Computed properties of PbSiTe3 (R3m)

PbSiTe3 was built from CaSiTe3 (R3m; itself made from Bi2Se3 by substitution) by replacing Ca by Pb.

VASP relaxed the cell in rev-vdW-DF2, with PBE PAW potentials (Si, Te, Pb_d), a 450 eV cutoff, Gaussian smearing of 0.1 eV. A copy was also relaxed with r2SCAN+rVV10 (VASP).

Computing times, on virtual CPUs of a shared server
Method | k-points | One run
rev-vdW-DF2 (VASP) | 10×10×10 | 2.3 min on 2 CPUs
r2SCAN+rVV10 (VASP) | 10×10×10 | 2.8 min on 6 CPUs
One run is the wall time to compute the 5-atom cell from scratch, at fixed geometry with those k-points, plus any analysis of its bands, orbitals and charges, which differs between methods.

The density of states is a broadened average over interpolated bands, and can be 20% or more from the value at the Fermi level itself.

The crystal is trigonal (R3m). Its primitive cell in POSCAR format:
PbSiTe3
1.0
2.0278 3.5123 0
-2.0278 3.5123 0
0 -2.3416 10.4021
Si Pb Te
1 1 3
Direct
0.3998 0.3998 0.1995
0.5986 0.5986 0.7958
0.0147 0.0147 0.0441
0.7821 0.7821 0.3464
0.2047 0.2047 0.6142

Property | Method and value
Formation energy (eV/atom) | rev-vdW-DF2 gives −0.026, r2SCAN+rVV10 gives −0.059
Volume per atom (Å³) | rev-vdW-DF2 gives 29.64, r2SCAN+rVV10 gives 30.26
Density of states at E_F (states/eV per atom) | rev-vdW-DF2 gives 0.50, r2SCAN+rVV10 gives 0.39

It has no band gap in rev-vdW-DF2, and the states at the Fermi level are mainly Te p.

At 0 K, local-orbital LDA in the program SIESTA finds no imaginary vibration at the zone centre.